Monoclinic Mg4GeSe4S from first principles

Mg4GeSe4S was built from Ca4GeS5 (I4) by replacing Ca by Mg, then replacing 80% of the S by Se in an ordered pattern.

Method
The geometry is from PBEsol (our DFT code, 420 eV cutoff) under symmetry constraints. Values from the hybrid HSE06 (our DFT code) and the machine-learned potential PET-OMAD-S follow a separate relaxation.

Computing times, on virtual CPUs of a shared AMD EPYC server
Method | k-points | One run
PBEsol (our DFT code) | 6×6×6 | 1.7 min on 1 CPU
r2SCAN (our DFT code) | 6×6×6 | 1.7 min on 1 CPU
TASK (VASP) | 6×6×6 | not given
HSE06 (our DFT code) | 3×3×3 | 96 s on 1 CPU
PET-OMAD-S | n/a | under 1 s on 1 CPU
One run is the wall time to compute the 10-atom cell from scratch, at fixed geometry with those k-points, plus any analysis of its bands, orbitals and charges, which differs between methods. Semilocal runs correct the energies, forces and stresses of HSE06 (our DFT code) for a coarse k-mesh, and a single run's time leaves them out.

The formation energy's elemental references include the S8 molecule. The HSE06 k-mesh is coarse, which can put its gap about 0.05 eV off.

Structure
The crystal is monoclinic (Cm). Its primitive cell in extended XYZ format, in Å:
10
Lattice="-4.2897 4.292 2.7268 4.2897 -4.292 2.7268 4.2881 4.2903 -2.7268" pbc="T T T"
Se 4.282 4.273 2.722
Se 2.589 0.873 2.722
Se 5.168 1.673 -0.005
Se -0.873 2.629 2.722
S 1.673 3.416 -0.005
Mg 2.537 0.969 -0.005
Mg 0.911 5.92 -0.005
Mg 1.714 3.41 2.722
Mg 3.486 -1.698 2.722
Ge 4.241 4.278 -0.005

Properties
Property | Method and value
Band gap (eV) | PBEsol gives 1.07, HSE06 gives 1.51
Formation energy (eV/atom) | PBEsol gives −1.077, HSE06 gives −1.159, PET-OMAD-S gives −1.083
Volume per atom (Å³) | PBEsol gives 20.07, HSE06 gives 20.33, PET-OMAD-S gives 19.99
Mean static permittivity | PBEsol gives 58.9

In PBEsol the gap is indirect; the valence edge is mainly Se p and Ge s; the conduction edge is mainly Mg s.

Stability
At 0 K, PBEsol finds no imaginary vibration at the zone centre, though r2SCAN in our DFT code finds it unstable, with imaginary vibration at the zone centre (down to 65i cm⁻¹). Its PBEsol energy of mixing from Mg4GeS5 and Mg4GeSe5 in the I4 structure is +6 meV/atom.